Computed properties of TaPt3Ni (C2/c)

The starting structure is a calculated one from the Alexandria database (agm005830196).

The geometry is from r2SCAN (our DFT code, 500 eV cutoff) under symmetry constraints. Single-point runs followed with the hybrid HSE06 (our DFT code). Values from PBEsol (our DFT code) and the machine-learned potential SevenNet-0 follow a separate relaxation.

Computing times, on virtual CPUs of a shared Intel Xeon server
Method | k-points | One run
r2SCAN (our DFT code) | 8×8×8 | 2.9 min on 6 CPUs
r2SCAN (VASP) | 8×8×8 | not given
PBEsol (our DFT code) | 8×8×8 | 2.5 min on 4 CPUs
r2SCAN (our DFT code, second run) | 8×8×8 | 4.5 min on 2 CPUs
HSE06 (our DFT code) | 8×8×8 | 5.5 min on 16 CPUs
HSE12s (our DFT code) | 8×8×8 | 5.3 min on 16 CPUs
SevenNet-0 | n/a | under 1 s on 1 CPU
One run is the wall time to compute the 10-atom cell from scratch, at fixed geometry with those k-points, plus any analysis of its bands, orbitals and charges, which differs between methods.

The properties listed below are for a state with no moment on Ni. HSE06 tends to make a metal's bands too wide and its moments too large, so a GGA is often nearer to measurement. The density of states is a broadened average over interpolated bands, and can be 20% or more from the value at the Fermi level itself.

data_TaPt3Ni
_symmetry_space_group_name_H-M 'C2/c'
_symmetry_Int_Tables_number 15
_cell_length_a 4.754
_cell_length_b 13.916
_cell_length_c 4.715
_cell_angle_alpha 90
_cell_angle_beta 109.27
_cell_angle_gamma 90
loop_
_atom_site_label
_atom_site_fract_x
_atom_site_fract_y
_atom_site_fract_z
Ni1 0 0.6497 0.25
Ta1 0 0.1506 0.75
Pt1 0 0.4466 0.25
Pt2 0 0.2522 0.25
Pt3 0 0.0553 0.25

At 0 K, PBEsol finds no imaginary vibration at the zone centre.

Property | Method and value
Formation energy (eV/atom) | r2SCAN gives −0.549, PBEsol gives −0.538, SevenNet-0 gives −0.555
Volume per atom (Å³) | r2SCAN gives 14.72, PBEsol gives 14.51, SevenNet-0 gives 15.19
Bulk modulus (GPa) | PBEsol gives 277, SevenNet-0 gives 220
Density of states at E_F (states/eV per atom) | r2SCAN gives 0.84, HSE06 gives 0.55, PBEsol gives 0.88
Shear modulus (GPa) | PBEsol gives 105, SevenNet-0 gives 50
Debye temperature from elasticity (K) | PBEsol gives 323, SevenNet-0 gives 227

It has no band gap in r2SCAN, and the states at the Fermi level are mainly Pt d and Ni d. It has none in HSE06 or HSE12s either.